Relaxed structures: AcGaF6

One point defect at a time was put into AcGaF6: F vacancy; F interstitial; O interstitial. The perfect cell has 24 atoms. Its lattice was held, and the atoms relaxed.

A neutral F vacancy in AcGaF6 (R-3m), 24-atom cell, spin-polarized, relaxed in HSE06:
23
Lattice="0 0 -6.9602 7.1608 0 0 -3.5804 -6.2014 0" pbc="T T T"
F -0.03 -5.644 -5.888
F 1.292 -3.354 -5.888
F 3.542 -4.699 -5.819
Ac 3.578 -2.066 -5.832
F 1.221 -0.705 -5.782
F 5.84 -0.718 -5.819
F -1.227 -3.426 -5.711
Ga 0.14 -4.215 -4.552
F 2.336 -1.348 -3.562
F 3.545 -3.574 -3.486
F 4.868 -1.283 -3.486
Ac 0.117 -0.068 -3.495
F -1.26 -4.913 -3.374
F 0.044 -2.654 -3.374
Ga 3.593 -2.074 -2.34
F 2.274 -5.447 -1.302
F -2.334 -5.454 -1.162
F 2.297 -2.789 -1.185
F -0.024 -1.453 -1.162
F 3.564 -0.594 -1.185
F 4.849 -2.8 -1.116
Ac -0.06 -4.099 -1.048
Ga 3.517 -6.165 -0.024

A neutral F vacancy in AcGaF6 (R-3m), 24-atom cell, spin-polarized, relaxed in PBEsol:
23
Lattice="0 0 -6.9152 7.1218 0 0 -3.5609 -6.1676 0" pbc="T T T"
F -0.026 -5.627 -5.858
F 1.299 -3.332 -5.858
F 3.526 -4.67 -5.762
Ac 3.562 -2.056 -5.793
F 5.807 -0.719 -5.762
F -1.226 -3.404 -5.69
F 1.227 -0.709 -5.742
Ga 0.151 -4.199 -4.518
F 2.314 -1.336 -3.553
F 3.522 -3.565 -3.475
F 4.848 -1.268 -3.475
Ac 0.108 -0.063 -3.478
F -1.253 -4.891 -3.335
F 0.048 -2.637 -3.335
Ga 3.57 -2.061 -2.324
F 2.248 -5.41 -1.315
F -2.319 -5.416 -1.171
F 2.273 -2.777 -1.162
F -0.03 -1.451 -1.171
F 3.542 -0.58 -1.162
F 4.827 -2.787 -1.093
Ac -0.061 -4.076 -1.039
Ga 3.496 -6.13 -0.027

A neutral F vacancy in AcGaF6 (R-3m), 24-atom cell, spin-polarized, relaxed in r2SCAN:
23
Lattice="0 0 -6.9418 7.1431 0 0 -3.5716 -6.1861 0" pbc="T T T"
F -0.024 -5.635 -5.863
F 1.297 -3.347 -5.863
F 3.542 -4.692 -5.8
Ac 3.575 -2.064 -5.81
F 1.235 -0.713 -5.785
F 5.834 -0.721 -5.8
F -1.222 -3.418 -5.69
Ga 0.153 -4.212 -4.534
F 3.534 -3.566 -3.475
F 2.32 -1.339 -3.547
F 4.855 -1.278 -3.475
Ac 0.098 -0.056 -3.496
F -1.26 -4.897 -3.374
F 0.04 -2.646 -3.374
Ga 3.575 -2.064 -2.33
F 2.262 -5.43 -1.289
F -2.328 -5.434 -1.167
F 2.28 -2.783 -1.18
F -0.029 -1.453 -1.167
F 3.55 -0.583 -1.18
Ac -0.058 -4.09 -1.052
F 4.835 -2.791 -1.115
Ga 3.516 -6.154 -0.029

A neutral F interstitial in AcGaF6 (R-3m), 24-atom cell, spin-polarized, relaxed in HSE06:
25
Lattice="0 0 -6.9602 7.1608 0 0 -3.5804 -6.2014 0" pbc="T T T"
Ga -3.526 -6.17 -6.911
F 3.373 -4.381 -6.2
F 1.473 -1.089 -6.2
F 1.248 -3.414 -5.788
Ac 3.724 -1.984 -5.79
F 0.085 -5.603 -5.748
F -1.23 -3.326 -5.748
F 6.085 -0.621 -5.608
F -2.364 -5.499 -5.32
Ga 0.049 -4.106 -4.562
F 3.647 -3.532 -3.571
F 2.345 -1.277 -3.571
F 4.878 -1.318 -3.461
F 1.368 -4.84 -3.421
F 0.072 -2.597 -3.421
F -1.126 -4.784 -3.271
Ac 7.092 -0.04 -3.251
Ga 3.55 -2.084 -2.349
F 2.219 -2.853 -1.306
F -2.32 -5.474 -1.175
F 2.246 -5.554 -1.116
Ac 0.036 -4.114 -1.089
F 4.817 -2.815 -1.146
F -0.107 -1.479 -1.116
F 3.551 -0.623 -1.146

A neutral F interstitial in AcGaF6 (R-3m), 24-atom cell, spin-polarized, relaxed in PBEsol:
25
Lattice="0 0 -6.9152 7.1218 0 0 -3.5609 -6.1676 0" pbc="T T T"
Ga -3.484 -6.123 -6.835
F 3.269 -4.323 -6.146
F 1.452 -1.176 -6.146
F 1.232 -3.401 -5.776
Ac 3.739 -1.953 -5.752
F 0.082 -5.578 -5.735
F -1.229 -3.308 -5.735
F 6.03 -0.631 -5.561
F -2.374 -5.482 -5.295
Ga 0.02 -4.1 -4.531
F 3.632 -3.517 -3.562
F 2.331 -1.264 -3.562
F 1.351 -4.817 -3.389
F 0.065 -2.589 -3.389
F 4.872 -1.299 -3.447
F -1.157 -4.78 -3.238
Ac 7.094 -0.016 -3.238
Ga 3.544 -2.066 -2.334
F 2.215 -2.833 -1.28
F 2.247 -5.512 -1.116
F -2.275 -5.425 -1.147
Ac 0.042 -4.088 -1.098
F 4.813 -2.8 -1.127
F -0.089 -1.466 -1.116
F 3.543 -0.6 -1.127

A neutral F interstitial in AcGaF6 (R-3m), 24-atom cell, spin-polarized, relaxed in r2SCAN:
25
Lattice="0 0 -6.9418 7.1431 0 0 -3.5716 -6.1861 0" pbc="T T T"
Ga -3.507 -6.149 -6.879
F 3.299 -4.361 -6.175
F 1.444 -1.148 -6.175
F 1.243 -3.407 -5.766
Ac 3.732 -1.969 -5.776
F 0.084 -5.592 -5.735
F -1.229 -3.318 -5.735
F 6.055 -0.628 -5.599
F -2.363 -5.488 -5.343
Ga 0.03 -4.106 -4.546
F 3.638 -3.524 -3.56
F 2.338 -1.273 -3.56
F 1.351 -4.831 -3.408
F 0.064 -2.6 -3.408
F 4.878 -1.307 -3.449
F -1.157 -4.792 -3.27
Ac 7.115 -0.016 -3.262
Ga 3.555 -2.071 -2.343
F 2.234 -2.834 -1.284
F 2.252 -5.533 -1.115
F -2.292 -5.447 -1.146
Ac 0.04 -4.101 -1.092
F 4.822 -2.809 -1.147
F -0.095 -1.469 -1.115
F 3.55 -0.605 -1.147

A neutral O interstitial in AcGaF6 (R-3m), 24-atom cell, spin-polarized, relaxed in HSE06:
25
Lattice="0 0 -6.9602 7.1608 0 0 -3.5804 -6.2014 0" pbc="T T T"
F 3.553 -4.529 -6.157
F 1.434 -0.86 -6.157
F 0.192 -5.548 -5.805
F -1.128 -3.261 -5.805
Ac 3.624 -2.042 -5.843
F 1.383 -3.336 -5.741
F 6.035 -0.65 -5.638
O -2.096 -5.345 -4.922
Ga 0.108 -4.072 -4.596
F 3.618 -3.555 -3.588
F 2.31 -1.29 -3.588
F 4.809 -1.358 -3.504
F 1.381 -4.84 -3.448
F 0.08 -2.585 -3.448
Ac 6.967 -0.112 -3.28
F -1.033 -4.731 -3.222
Ga 3.494 -2.117 -2.373
F -2.402 -5.521 -1.29
F 2.183 -2.874 -1.285
F 4.76 -2.842 -1.16
F 3.499 -0.658 -1.16
F 2.17 -5.568 -1.115
Ac -0.009 -4.14 -1.072
F -0.157 -1.538 -1.115
Ga 7.151 -0.006 -0.009

A neutral O interstitial in AcGaF6 (R-3m), 24-atom cell, spin-polarized, relaxed in PBEsol:
25
Lattice="0 0 -6.9152 7.1218 0 0 -3.5609 -6.1676 0" pbc="T T T"
F 3.498 -4.489 -6.084
F 1.423 -0.894 -6.084
F 0.197 -5.546 -5.794
F -1.143 -3.224 -5.794
Ac 3.624 -2.02 -5.797
F 1.356 -3.329 -5.722
F 5.992 -0.652 -5.592
O -2.093 -5.32 -4.952
Ga 0.064 -4.075 -4.577
F 3.592 -3.546 -3.569
F 2.286 -1.284 -3.569
F 4.8 -1.341 -3.498
F 1.346 -4.826 -3.406
F 0.055 -2.589 -3.406
Ac 6.98 -0.082 -3.278
F -1.09 -4.741 -3.201
Ga 3.492 -2.096 -2.352
F -2.353 -5.47 -1.247
F 2.192 -2.846 -1.236
F 2.174 -5.517 -1.125
Ac 0.007 -4.108 -1.078
F 4.763 -2.825 -1.142
F -0.13 -1.527 -1.125
F 3.496 -0.63 -1.142
Ga 7.116 -0.003 -0.003

A neutral O interstitial in AcGaF6 (R-3m), 24-atom cell, spin-polarized, relaxed in r2SCAN:
25
Lattice="0 0 -6.9418 7.1431 0 0 -3.5716 -6.1861 0" pbc="T T T"
F 3.503 -4.518 -6.127
F 1.41 -0.893 -6.127
F 0.2 -5.552 -5.786
F -1.137 -3.237 -5.786
Ac 3.63 -2.028 -5.824
F 1.366 -3.335 -5.724
F 6.006 -0.656 -5.628
O -2.089 -5.33 -4.982
Ga 0.086 -4.074 -4.584
F 3.608 -3.552 -3.572
F 2.3 -1.286 -3.572
F 4.811 -1.346 -3.49
F 1.358 -4.831 -3.424
F 0.067 -2.595 -3.424
Ac 6.998 -0.084 -3.292
F -1.078 -4.746 -3.23
Ga 3.501 -2.103 -2.363
F 2.2 -2.854 -1.261
F -2.369 -5.492 -1.248
F 4.769 -2.835 -1.161
F 3.501 -0.638 -1.161
F 2.176 -5.544 -1.121
Ac -0.004 -4.126 -1.078
F -0.142 -1.53 -1.121
Ga 7.128 -0.008 -0.009
